Relaxed structures: PtS2

In PtS2, a fraction x of the S atoms was replaced by Se. Every composition used one cell of 12 atoms with 8 of these sites, and the atoms and the lattice relaxed.

PtS2 (C2/m), relaxed in rVV10 (our DFT code):
{"group": "C2/m", "cell": {"a": 6.252, "b": 3.609, "c": 10.719, "beta": 101.2}, "sites": [["Pt", "4i", 0.0801, 0, 0.2403], ["S", "4i", 0.1259, 0.5, 0.8779], ["S", "4i", 0.2133, 0, 0.6398]]}

PtS2 (C2/m), relaxed in BEEF-vdW (VASP) (doubtful: it relaxed to a cell whose proportions differ from the given one's by over 8%):
{"group": "C2/m", "cell": {"a": 6.196, "b": 3.577, "c": 11.971, "beta": 99.97}, "sites": [["Pt", "4i", 0.0831, 0, 0.2476], ["S", "4i", 0.119, 0.5, 0.8581], ["S", "4i", 0.2148, 0, 0.6464]]}

PtS2 (C2/m), relaxed in rev-vdW-DF2 (CP2K):
{"group": "C2/m", "cell": {"a": 6.185, "b": 3.571, "c": 10.71, "beta": 101.1}, "sites": [["Pt", "4i", 0.0796, 0, 0.2391], ["S", "4i", 0.1263, 0.5, 0.8785], ["S", "4i", 0.2139, 0, 0.6415]]}

Pt4Se3S5 (Pm), relaxed in rVV10 (our DFT code):
{"group": "Pm", "cell": {"a": 6.359, "b": 3.674, "c": 10.901, "beta": 100.27}, "sites": [["Pt", "1a", 0.0713, 0, 0.2388], ["Pt", "1a", 0.9255, 0, 0.7624], ["Pt", "1b", 0.4322, 0.5, 0.7638], ["Pt", "1b", 0.5724, 0.5, 0.2387], ["S", "1a", 0.6314, 0, 0.8812], ["S", "1b", 0.1291, 0.5, 0.8736], ["S", "1b", 0.2749, 0.5, 0.3503], ["S", "1b", 0.725, 0.5, 0.6493], ["S", "1b", 0.8698, 0.5, 0.1283], ["Se", "1a", 0.2249, 0, 0.6333], ["Se", "1a", 0.3667, 0, 0.1072], ["Se", "1a", 0.7769, 0, 0.373]]}

Pt4Se3S5 (Pm), relaxed in BEEF-vdW (VASP) (doubtful: it relaxed to a cell whose proportions differ from the given one's by over 8%):
{"group": "Pm", "cell": {"a": 6.308, "b": 3.641, "c": 12.153, "beta": 99.3}, "sites": [["Pt", "1a", 0.0766, 0, 0.2451], ["Pt", "1a", 0.9205, 0, 0.7563], ["Pt", "1b", 0.4273, 0.5, 0.7574], ["Pt", "1b", 0.5769, 0.5, 0.2449], ["S", "1a", 0.623, 0, 0.8622], ["S", "1b", 0.1217, 0.5, 0.8558], ["S", "1b", 0.2764, 0.5, 0.3439], ["S", "1b", 0.7241, 0.5, 0.6559], ["S", "1b", 0.8776, 0.5, 0.1463], ["Se", "1a", 0.2229, 0, 0.6418], ["Se", "1a", 0.3745, 0, 0.1265], ["Se", "1a", 0.7785, 0, 0.3639]]}

Pt4Se3S5 (Pm), relaxed in r2SCAN+D3(BJ) (our DFT code):
{"group": "Pm", "cell": {"a": 6.23, "b": 3.598, "c": 10.958, "beta": 100.35}, "sites": [["Pt", "1a", 0.0743, 0, 0.2397], ["Pt", "1a", 0.9226, 0, 0.7614], ["Pt", "1b", 0.4294, 0.5, 0.7633], ["Pt", "1b", 0.575, 0.5, 0.2393], ["S", "1a", 0.6295, 0, 0.8777], ["S", "1b", 0.1263, 0.5, 0.8707], ["S", "1b", 0.2781, 0.5, 0.3491], ["S", "1b", 0.7216, 0.5, 0.6506], ["S", "1b", 0.8724, 0.5, 0.131], ["Se", "1a", 0.2219, 0, 0.6362], ["Se", "1a", 0.3687, 0, 0.1113], ["Se", "1a", 0.7802, 0, 0.3697]]}

Pt4Se3S5 (Pm), relaxed in rev-vdW-DF2 (CP2K):
{"group": "Pm", "cell": {"a": 6.292, "b": 3.635, "c": 10.915, "beta": 100.03}, "sites": [["Pt", "1a", 0.0699, 0, 0.237], ["Pt", "1a", 0.9267, 0, 0.7643], ["Pt", "1b", 0.4338, 0.5, 0.766], ["Pt", "1b", 0.571, 0.5, 0.2369], ["S", "1a", 0.6322, 0, 0.8818], ["S", "1b", 0.1297, 0.5, 0.8745], ["S", "1b", 0.2727, 0.5, 0.3476], ["S", "1b", 0.7271, 0.5, 0.6521], ["S", "1b", 0.8691, 0.5, 0.1273], ["Se", "1a", 0.2271, 0, 0.636], ["Se", "1a", 0.3659, 0, 0.1064], ["Se", "1a", 0.775, 0, 0.3702]]}

PtSeS (P2/m), relaxed in rVV10 (our DFT code):
{"group": "P2/m", "cell": {"a": 6.394, "b": 3.694, "c": 10.999, "beta": 100.23}, "sites": [["Pt", "2m", 0.0672, 0, 0.2416], ["Pt", "2n", 0.4322, 0.5, 0.7591], ["S", "2n", 0.1332, 0.5, 0.8669], ["S", "2n", 0.2706, 0.5, 0.3507], ["Se", "2m", 0.2289, 0, 0.6267], ["Se", "2m", 0.3625, 0, 0.1109]]}

PtSeS (P2/m), relaxed in BEEF-vdW (VASP) (doubtful: it relaxed to a cell whose proportions differ from the given one's by over 8%):
{"group": "P2/m", "cell": {"a": 6.344, "b": 3.662, "c": 12.237, "beta": 99.39}, "sites": [["Pt", "2m", 0.0726, 0, 0.2467], ["Pt", "2n", 0.4274, 0.5, 0.7537], ["S", "2n", 0.1261, 0.5, 0.8504], ["S", "2n", 0.2723, 0.5, 0.3439], ["Se", "2m", 0.2262, 0, 0.6363], ["Se", "2m", 0.3704, 0, 0.1295]]}

PtSeS (P2/m), relaxed in rev-vdW-DF2 (CP2K):
{"group": "P2/m", "cell": {"a": 6.327, "b": 3.656, "c": 11.038, "beta": 99.94}, "sites": [["Pt", "2m", 0.0659, 0, 0.2408], ["Pt", "2n", 0.4336, 0.5, 0.7601], ["S", "2n", 0.1336, 0.5, 0.8666], ["S", "2n", 0.2684, 0.5, 0.3487], ["Se", "2m", 0.2312, 0, 0.629], ["Se", "2m", 0.3618, 0, 0.1113]]}

Pt2Se3S (P2/m), relaxed in rVV10 (our DFT code):
{"group": "P2/m", "cell": {"a": 6.488, "b": 3.745, "c": 11.023, "beta": 101.43}, "sites": [["Pt", "2m", 0.0711, 0, 0.2346], ["Pt", "2n", 0.4207, 0.5, 0.7647], ["S", "2n", 0.1297, 0.5, 0.8758], ["Se", "2m", 0.2159, 0, 0.6353], ["Se", "2m", 0.3675, 0, 0.1097], ["Se", "2n", 0.2843, 0.5, 0.3569]]}

Pt2Se3S (P2/m), relaxed in BEEF-vdW (VASP) (doubtful: it relaxed to a cell whose proportions differ from the given one's by over 8%):
{"group": "P2/m", "cell": {"a": 6.438, "b": 3.716, "c": 12.227, "beta": 100.41}, "sites": [["Pt", "2m", 0.0748, 0, 0.2369], ["Pt", "2n", 0.4174, 0.5, 0.7626], ["S", "2n", 0.1232, 0.5, 0.862], ["Se", "2m", 0.2161, 0, 0.6475], ["Se", "2m", 0.3743, 0, 0.1244], ["Se", "2n", 0.2837, 0.5, 0.3459]]}

Pt2Se3S (P2/m), relaxed in rev-vdW-DF2 (CP2K):
{"group": "P2/m", "cell": {"a": 6.423, "b": 3.706, "c": 11.058, "beta": 101.3}, "sites": [["Pt", "2m", 0.0712, 0, 0.2326], ["Pt", "2n", 0.4199, 0.5, 0.7666], ["S", "2n", 0.1288, 0.5, 0.8762], ["Se", "2m", 0.2157, 0, 0.6384], ["Se", "2m", 0.3681, 0, 0.1092], ["Se", "2n", 0.2844, 0.5, 0.3541]]}

PtSe2 (C2/m), relaxed in rVV10 (our DFT code):
{"group": "C2/m", "cell": {"a": 6.577, "b": 3.797, "c": 11.094, "beta": 101.36}, "sites": [["Pt", "4i", 0.0799, 0, 0.2402], ["Se", "4i", 0.1272, 0.5, 0.8816], ["Se", "4i", 0.2124, 0, 0.6361]]}

PtSe2 (C2/m), relaxed in rev-vdW-DF2 (CP2K):
{"group": "C2/m", "cell": {"a": 6.512, "b": 3.759, "c": 11.159, "beta": 101.24}, "sites": [["Pt", "4i", 0.0804, 0, 0.2391], ["Se", "4i", 0.1265, 0.5, 0.8812], ["Se", "4i", 0.2122, 0, 0.639]]}
